Computed properties of LuV4Cu3O12 (Im-3)

This crystal was built from YV4Cu3O12 (Im-3) by replacing Y by Lu.

Method
The geometry is from r2SCAN (our DFT code, 500 eV cutoff) under symmetry constraints. Values from PBEsol (our DFT code) and the machine-learned potential PET-OMat-S follow a separate relaxation.

Computing times, on virtual CPUs of a shared AMD EPYC server
Method | k-points | One run
r2SCAN (our DFT code) | 6×6×6 | 1.9 min on 1 CPU
PBEsol (our DFT code) | 6×6×6 | 67 s on 1 CPU
r2SCAN (our DFT code, second run) | 6×6×6 | 85 s on 1 CPU
mTASK (VASP) | 6×6×6 | not given
PET-OMat-S | n/a | under 1 s on 1 CPU
One run is the wall time to compute the 20-atom cell from scratch, at fixed geometry with those k-points, plus any analysis of its bands, orbitals and charges, which differs between methods.

r2SCAN tends to overstate a metal's moments. r2SCAN often misses the gap of magnetic compounds like this one. The density of states is a broadened average over interpolated bands, and can be 20% or more from the value at the Fermi level itself. The spins were started parallel, and another order may lie lower.

Properties
Formation energy (eV/atom): r2SCAN gives −2.261
Spin moment per atom (μB): r2SCAN gives 0.10, PBEsol gives 0.03
Volume per atom (Å³): r2SCAN gives 9.63, PET-OMat-S gives 10.09
Bulk modulus (GPa): r2SCAN gives 242, PET-OMat-S gives 208
Density of states within 0.4 eV of E_F (states/eV per atom): r2SCAN gives 0.34, PBEsol gives 0.39
Shear modulus (GPa): r2SCAN gives 113, PET-OMat-S gives 88

It has no band gap in r2SCAN, and the states at the Fermi level are mainly V d. Local-orbital PBEsol in the program CP2K has no result, as it didn't converge within the allowed steps. The hybrid HISS in our DFT code has no result, as its electronic state failed the program's own checks.

Stability
At 0 K, PET-OMat-S finds a vibration that is very soft or unstable.

Structure
data_LuV4Cu3O12
_symmetry_space_group_name_H-M 'Im-3'
_symmetry_Int_Tables_number 204
_cell_length_a 7.275
_cell_length_b 7.275
_cell_length_c 7.275
_cell_angle_alpha 90
_cell_angle_beta 90
_cell_angle_gamma 90
loop_
_atom_site_label
_atom_site_fract_x
_atom_site_fract_y
_atom_site_fract_z
O1 0 0.2959 0.1793
V1 0.25 0.25 0.25
Cu1 0 0 0.5
Lu1 0 0 0